Relaxed structures: B2NAs

In B2NAs, every As atom was replaced by P or Sb. Each began in the structure of B2NAs, and the atoms and the lattice relaxed within its symmetry.

B2NAs (Pmm2), unstable to distortion according to a learned potential, relaxed in rev-vdW-DF2 (VASP) (doubtful):
{"group": "Pmm2", "cell": {"a": 2.911, "b": 7.148, "c": 5.214}, "sites": [["As", "1b", 0, 0.5, 0.871], ["As", "1c", 0.5, 0, 0.6391], ["B", "1a", 0, 0, 0.4137], ["B", "1b", 0, 0.5, 0.2465], ["B", "1c", 0.5, 0, 0.0154], ["B", "1d", 0.5, 0.5, 0.6451], ["N", "1a", 0, 0, 0.1356], ["N", "1d", 0.5, 0.5, 0.3669]]}

B2NP (Pmm2), unstable to distortion according to a learned potential, relaxed in rev-vdW-DF2 (VASP):
{"group": "Pmm2", "cell": {"a": 2.831, "b": 6.966, "c": 5.048}, "sites": [["B", "1a", 0, 0, 0.4352], ["B", "1b", 0, 0.5, 0.2272], ["B", "1c", 0.5, 0, 0.0188], ["B", "1d", 0.5, 0.5, 0.6439], ["N", "1a", 0, 0, 0.1465], ["N", "1d", 0.5, 0.5, 0.355], ["P", "1b", 0, 0.5, 0.8579], ["P", "1c", 0.5, 0, 0.6488]]}

B2NSb (Imm2), unstable to distortion according to a learned potential, relaxed in rev-vdW-DF2 (VASP):
{"group": "Imm2", "cell": {"a": 2.923, "b": 7.094, "c": 5.723}, "sites": [["B", "2a", 0, 0, 0.2516], ["B", "2b", 0, 0.5, 0.3963], ["N", "2a", 0, 0, 0.0017], ["Sb", "2b", 0, 0.5, 0.017]]}

B2NSb (Imm2), held on the lattice of B2NAs, relaxed in rev-vdW-DF2 (VASP):
{"group": "Imm2", "cell": {"a": 2.912, "b": 7.148, "c": 5.214}, "sites": [["B", "2a", 0, 0, 0.2564], ["B", "2b", 0, 0.5, 0.4002], ["N", "2a", 0, 0, 0.9937], ["Sb", "2b", 0, 0.5, 0.0164]]}
